Relaxed structures: K2AuInI6

Hydrostatic pressure was applied to K2AuInI6. The atoms and the lattice relaxed at each pressure.

K2AuInI6 (P4/mmm), at 2 GPa, relaxed in PBE (Quantum ESPRESSO):
{"group": "P4/mmm", "cell": {"a": 5.781, "c": 11.628}, "sites": [["Au", "1b", 0, 0, 0.5], ["I", "2e", 0, 0.5, 0.5], ["I", "2f", 0, 0.5, 0], ["I", "2g", 0, 0, 0.2475], ["In", "1a", 0, 0, 0], ["K", "2h", 0.5, 0.5, 0.2784]]}

K2AuInI6 (P4/mmm), at 4 GPa, relaxed in PBE (Quantum ESPRESSO):
{"group": "P4/mmm", "cell": {"a": 5.676, "c": 11.387}, "sites": [["Au", "1b", 0, 0, 0.5], ["I", "2e", 0, 0.5, 0.5], ["I", "2f", 0, 0.5, 0], ["I", "2g", 0, 0, 0.2484], ["In", "1a", 0, 0, 0], ["K", "2h", 0.5, 0.5, 0.2741]]}

K2AuInI6 (P4/mmm), at 6 GPa, relaxed in PBE (Quantum ESPRESSO):
{"group": "P4/mmm", "cell": {"a": 5.592, "c": 11.206}, "sites": [["Au", "1b", 0, 0, 0.5], ["I", "2e", 0, 0.5, 0.5], ["I", "2f", 0, 0.5, 0], ["I", "2g", 0, 0, 0.2489], ["In", "1a", 0, 0, 0], ["K", "2h", 0.5, 0.5, 0.2712]]}
